Relaxed structures: In2SeS

In In2SeS, every In atom was replaced by Al or Ga. Each began in the structure of In2SeS, and the atoms and the lattice relaxed within its symmetry.

Al2SeS (R3m), relaxed in PBE+D3(BJ) (VASP):
{"group": "R3m", "cell": {"a": 3.637, "c": 47.973}, "sites": [["Al", "3a", 0, 0, 0.0013], ["Al", "3a", 0, 0, 0.0548], ["Al", "3a", 0, 0, 0.5013], ["Al", "3a", 0, 0, 0.5548], ["S", "3a", 0, 0, 0.8132], ["S", "3a", 0, 0, 0.9096], ["Se", "3a", 0, 0, 0.3093], ["Se", "3a", 0, 0, 0.4134]]}

Ga2SeS (R3m), relaxed in PBE+D3(BJ) (VASP):
{"group": "R3m", "cell": {"a": 3.682, "c": 46.78}, "sites": [["Ga", "3a", 0, 0, 0.0019], ["Ga", "3a", 0, 0, 0.054], ["Ga", "3a", 0, 0, 0.502], ["Ga", "3a", 0, 0, 0.5544], ["S", "3a", 0, 0, 0.813], ["S", "3a", 0, 0, 0.91], ["Se", "3a", 0, 0, 0.3091], ["Se", "3a", 0, 0, 0.4134]]}
